Relaxed structures: Ta2W3C5

One point defect at a time was put into Ta2W3C5: C vacancy (next to 6 Ta); Ta vacancy; C interstitial. The perfect cell has 40 atoms. Its lattice was held, and the atoms relaxed.

Ta2W3C5 (P-6m2), relaxed in r2SCAN:
{"group": "P-6m2", "cell": {"a": 2.959, "c": 14.263}, "sites": [["C", "1f", "2/3", "1/3", 0.5], ["C", "2i", "2/3", "1/3", 0.0981], ["C", "2i", "2/3", "1/3", 0.293], ["Ta", "2g", 0, 0, 0.3993], ["W", "1a", 0, 0, 0], ["W", "2g", 0, 0, 0.1982]]}

Ta2W3C5 (P-6m2), relaxed in PBEsol:
{"group": "P-6m2", "cell": {"a": 2.943, "c": 14.225}, "sites": [["C", "1f", "2/3", "1/3", 0.5], ["C", "2i", "2/3", "1/3", 0.0982], ["C", "2i", "2/3", "1/3", 0.2931], ["Ta", "2g", 0, 0, 0.3992], ["W", "1a", 0, 0, 0], ["W", "2g", 0, 0, 0.1982]]}

Ta2W3C5 (P-6m2), relaxed in r2SCAN+D3(BJ)-ATM:
{"group": "P-6m2", "cell": {"a": 2.954, "c": 14.243}, "sites": [["C", "1f", "2/3", "1/3", 0.5], ["C", "2i", "2/3", "1/3", 0.0981], ["C", "2i", "2/3", "1/3", 0.2931], ["Ta", "2g", 0, 0, 0.3993], ["W", "1a", 0, 0, 0], ["W", "2g", 0, 0, 0.1982]]}

A neutral C vacancy (next to 6 Ta) in Ta2W3C5 (P-6m2), 40-atom cell, relaxed in r2SCAN:
{"group": "P-6m2", "cell": {"a": 5.919, "c": 14.263}, "sites": [["C", "2g", 0, 0, 0.098], ["C", "2g", 0, 0, 0.2937], ["C", "3k", 0.0016, 0.5008, 0.5], ["C", "6n", 0.0013, 0.5006, 0.2932], ["C", "6n", 0.5002, 0.0004, 0.0982], ["Ta", "2i", "2/3", "1/3", 0.3992], ["Ta", "6n", 0.1703, 0.3407, 0.3969], ["W", "1e", "2/3", "1/3", 0], ["W", "2i", "2/3", "1/3", 0.1976], ["W", "3j", 0.1667, 0.3335, 0], ["W", "6n", 0.1662, 0.3323, 0.1979]]}

A neutral C vacancy (next to 6 Ta) in Ta2W3C5 (P-6m2), 40-atom cell, relaxed in PBEsol:
{"group": "P-6m2", "cell": {"a": 5.885, "c": 14.225}, "sites": [["C", "2g", 0, 0, 0.0981], ["C", "2g", 0, 0, 0.2939], ["C", "3k", 0.0024, 0.5012, 0.5], ["C", "6n", 0.0014, 0.5007, 0.2935], ["C", "6n", 0.5002, 0.0004, 0.0983], ["Ta", "2i", "2/3", "1/3", 0.399], ["Ta", "6n", 0.1697, 0.3395, 0.3971], ["W", "1e", "2/3", "1/3", 0], ["W", "2i", "2/3", "1/3", 0.1976], ["W", "3j", 0.1668, 0.3335, 0], ["W", "6n", 0.1662, 0.3325, 0.1979]]}

A neutral Ta vacancy in Ta2W3C5 (P-6m2), 40-atom cell, relaxed in r2SCAN:
{"group": "P3m1", "cell": {"a": 5.919, "c": 14.263}, "sites": [["C", "1b", "1/3", "2/3", 0.0962], ["C", "1b", "1/3", "2/3", 0.2958], ["C", "1b", "1/3", "2/3", 0.4973], ["C", "1b", "1/3", "2/3", 0.7082], ["C", "1b", "1/3", "2/3", 0.9019], ["C", "3d", 0.3309, 0.1655, 0.7051], ["C", "3d", 0.3318, 0.1659, 0.0998], ["C", "3d", 0.3319, 0.166, 0.9018], ["C", "3d", 0.3509, 0.1754, 0.2918], ["C", "3d", 0.3551, 0.1775, 0.5029], ["Ta", "1a", 0, 0, 0.5897], ["Ta", "3d", 0.0024, 0.5012, 0.5999], ["Ta", "3d", 0.5068, 0.0135, 0.3994], ["W", "1a", 0, 0, 0.0013], ["W", "1a", 0, 0, 0.2042], ["W", "1a", 0, 0, 0.8], ["W", "3d", 0.002, 0.501, 0.1996], ["W", "3d", 0.5, 0, 0.0005], ["W", "3d", 0.5001, 0.0002, 0.8012]]}

A neutral Ta vacancy in Ta2W3C5 (P-6m2), 40-atom cell, relaxed in PBEsol:
{"group": "P3m1", "cell": {"a": 5.885, "c": 14.225}, "sites": [["C", "1b", "1/3", "2/3", 0.0965], ["C", "1b", "1/3", "2/3", 0.2956], ["C", "1b", "1/3", "2/3", 0.4976], ["C", "1b", "1/3", "2/3", 0.7079], ["C", "1b", "1/3", "2/3", 0.9018], ["C", "3d", 0.3307, 0.1653, 0.7051], ["C", "3d", 0.3317, 0.1658, 0.0998], ["C", "3d", 0.3319, 0.166, 0.9017], ["C", "3d", 0.3506, 0.1753, 0.292], ["C", "3d", 0.3548, 0.1774, 0.5023], ["Ta", "1a", 0, 0, 0.591], ["Ta", "3d", 0.0021, 0.5011, 0.6001], ["Ta", "3d", 0.506, 0.0121, 0.3994], ["W", "1a", 0, 0, 0.0013], ["W", "1a", 0, 0, 0.2039], ["W", "1a", 0, 0, 0.8002], ["W", "3d", 0.0019, 0.501, 0.1994], ["W", "3d", 0.5, 0.0001, 0.0005], ["W", "3d", 0.5001, 0.0002, 0.8013]]}

A neutral C interstitial in Ta2W3C5 (P-6m2), 40-atom cell, relaxed in r2SCAN:
{"group": "P-6m2", "cell": {"a": 5.919, "c": 14.263}, "sites": [["C", "1a", 0, 0, 0], ["C", "1e", "2/3", "1/3", 0], ["C", "2i", "2/3", "1/3", 0.2092], ["C", "2i", "2/3", "1/3", 0.4024], ["C", "3j", 0.1599, 0.3198, 0], ["C", "6n", 0.1666, 0.3332, 0.4025], ["C", "6n", 0.1668, 0.3335, 0.2082], ["Ta", "2h", "1/3", "2/3", 0.1053], ["Ta", "6n", 0.3418, 0.1709, 0.105], ["W", "1d", "1/3", "2/3", 0.5], ["W", "2h", "1/3", "2/3", 0.3032], ["W", "3k", 0.3335, 0.1667, 0.5], ["W", "6n", 0.3328, 0.1664, 0.3036]]}

A neutral C interstitial in Ta2W3C5 (P-6m2), 40-atom cell, relaxed in PBEsol:
{"group": "P-6m2", "cell": {"a": 5.885, "c": 14.225}, "sites": [["C", "1a", 0, 0, 0], ["C", "1e", "2/3", "1/3", 0], ["C", "2i", "2/3", "1/3", 0.209], ["C", "2i", "2/3", "1/3", 0.4023], ["C", "3j", 0.1607, 0.3214, 0], ["C", "6n", 0.1666, 0.3333, 0.4024], ["C", "6n", 0.1668, 0.3336, 0.208], ["Ta", "2h", "1/3", "2/3", 0.1047], ["Ta", "6n", 0.3408, 0.1704, 0.105], ["W", "1d", "1/3", "2/3", 0.5], ["W", "2h", "1/3", "2/3", 0.3031], ["W", "3k", 0.3334, 0.1667, 0.5], ["W", "6n", 0.3329, 0.1664, 0.3036]]}

A neutral C interstitial in Ta2W3C5 (P-6m2), 40-atom cell, relaxed in r2SCAN+D3(BJ)-ATM:
{"group": "P-6m2", "cell": {"a": 5.908, "c": 14.243}, "sites": [["C", "1a", 0, 0, 0], ["C", "1e", "2/3", "1/3", 0], ["C", "2i", "2/3", "1/3", 0.2091], ["C", "2i", "2/3", "1/3", 0.4024], ["C", "3j", 0.16, 0.3201, 0], ["C", "6n", 0.1666, 0.3332, 0.4025], ["C", "6n", 0.1668, 0.3335, 0.2081], ["Ta", "2h", "1/3", "2/3", 0.1052], ["Ta", "6n", 0.3417, 0.1709, 0.105], ["W", "1d", "1/3", "2/3", 0.5], ["W", "2h", "1/3", "2/3", 0.3031], ["W", "3k", 0.3335, 0.1667, 0.5], ["W", "6n", 0.3328, 0.1664, 0.3036]]}
